Relaxed structures: GaAl4As3Sb2

In GaAl4As3Sb2, one Al atom in 12 (site 4 of 4) was replaced by Be, Mg or Sn. All runs used one cell of 30 atoms, in which the atoms and the lattice relaxed.

GaAl4As3Sb2 (Cm), relaxed in PBE (VASP):
{"group": "Cm", "cell": {"a": 7.26, "b": 4.193, "c": 17.305, "beta": 98.04}, "sites": [["Al", "2a", 0.1985, 0, 0.5952], ["Al", "2a", 0.302, 0.5, 0.4056], ["Al", "2a", 0.3964, 0, 0.1898], ["Al", "2a", 0.5, 0.5, 0.9996], ["As", "2a", 0.0481, 0, 0.145], ["As", "2a", 0.1519, 0.5, 0.9554], ["As", "2a", 0.3503, 0.5, 0.5507], ["Ga", "2a", 0.1033, 0.5, 0.8101], ["Sb", "2a", 0.2506, 0, 0.7521], ["Sb", "2a", 0.4489, 0, 0.3464]]}

Be substituting for Al (site 4 of 4) in GaAl4As3Sb2 (Cm), 1 in 12, relaxed in PBE (VASP):
30
Lattice="-0.0017 -7.1739 -0.0035 -6.2102 3.5855 0.007 2.0844 -1.2034 -17.1861" pbc="T T T"
As -4.121 -2.396 -16.462
As 0.013 -2.407 -16.466
As -2.063 1.191 -16.456
Ga -4.128 -2.395 -14.006
Ga 0.008 -2.402 -14.01
Ga -2.064 1.192 -13.998
Sb -2.059 -3.591 -12.906
Sb -4.132 -0.009 -12.903
Sb 0.016 -0.009 -12.917
Al -2.062 -3.59 -10.207
Al -4.134 -0.007 -10.203
Al 0.011 -0.006 -10.214
As 0.004 -4.793 -9.436
As -2.059 -1.195 -9.432
As -4.125 2.382 -9.429
Al -0.047 -4.814 -6.944
Al -2.066 -1.141 -6.941
Al -4.088 2.36 -6.937
Sb -4.132 -2.396 -5.895
Sb 0.008 -2.397 -5.898
Sb -2.062 1.191 -5.715
Al -4.14 -2.392 -3.173
Al 0 -2.392 -3.176
Be -2.07 1.195 -3.177
As -2.069 -3.717 -2.554
As -4.028 0.062 -2.551
As -0.108 0.062 -2.555
Al -2.074 -3.598 -0.092
Al -4.133 0.006 -0.089
Al -0.01 0.006 -0.092

Mg substituting for Al (site 4 of 4) in GaAl4As3Sb2 (Cm), 1 in 12, relaxed in PBE (VASP):
30
Lattice="-0.0024 -7.2501 -0.0036 -6.2753 3.623 0.0072 2.1065 -1.2162 -17.3138" pbc="T T T"
As -4.188 -2.435 -16.539
As 0.013 -2.406 -16.542
As -2.061 1.19 -16.547
Ga -4.184 -2.428 -14.077
Ga 0.009 -2.413 -14.081
Ga -2.073 1.197 -14.09
Sb -2.081 -3.638 -13.017
Sb -4.167 -0.006 -13.013
Sb 0.009 -0.005 -12.993
Al -2.084 -3.638 -10.311
Al -4.169 -0.003 -10.308
Al 0.003 -0.002 -10.296
As 0.02 -4.831 -9.552
As -2.084 -1.229 -9.549
As -4.182 2.414 -9.542
Al 0.002 -4.834 -7.059
Al -2.09 -1.211 -7.055
Al -4.177 2.412 -7.047
Sb -2.08 1.201 -6.021
Sb -4.178 -2.423 -5.945
Sb 0.007 -2.421 -5.949
Al -4.184 -2.419 -3.184
Al 0 -2.417 -3.188
Mg -2.091 1.208 -3.2
As -2.09 -3.53 -2.486
As -4.265 -0.052 -2.482
As 0.087 -0.05 -2.486
Al -2.094 -3.592 -0.032
Al -4.214 -0.018 -0.028
Al -6.251 3.609 -0.024

Sn substituting for Al (site 4 of 4) in GaAl4As3Sb2 (Cm), 1 in 12, spin-polarized, relaxed in PBE (VASP):
30
Lattice="0.0025 -7.3394 -0.0002 -6.36 3.6719 0.0003 2.1208 -1.2244 -17.1694" pbc="T T T"
Al 0 -4.866 -17.105
Al -2.143 -1.235 -17.105
Al -4.219 2.436 -17.105
As -4.255 -2.452 -16.384
As -0.002 -2.428 -16.384
As -2.107 1.217 -16.388
Ga -4.247 -2.449 -13.887
Ga 0 -2.437 -13.887
Ga -2.112 1.219 -13.893
Sb -2.12 -3.671 -12.926
Sb -4.238 0.004 -12.926
Sb -0.003 0.002 -12.901
Al -2.115 -3.675 -10.231
Al -4.233 0.001 -10.23
Al -0.001 0.001 -10.213
As 0.011 -4.888 -9.488
As -2.119 -1.233 -9.487
As -4.242 2.449 -9.488
Al 0.036 -4.871 -7.006
Al -2.121 -1.263 -7.006
Al -4.273 2.467 -7.005
Sb -2.119 1.224 -6.12
Sb -4.24 -2.445 -5.963
Sb 0 -2.445 -5.963
Al 0.002 -2.45 -3.271
Al -4.234 -2.444 -3.271
Sn -2.115 1.221 -3.235
As -2.118 -3.481 -2.435
As -4.402 -0.092 -2.435
As 0.169 -0.097 -2.434
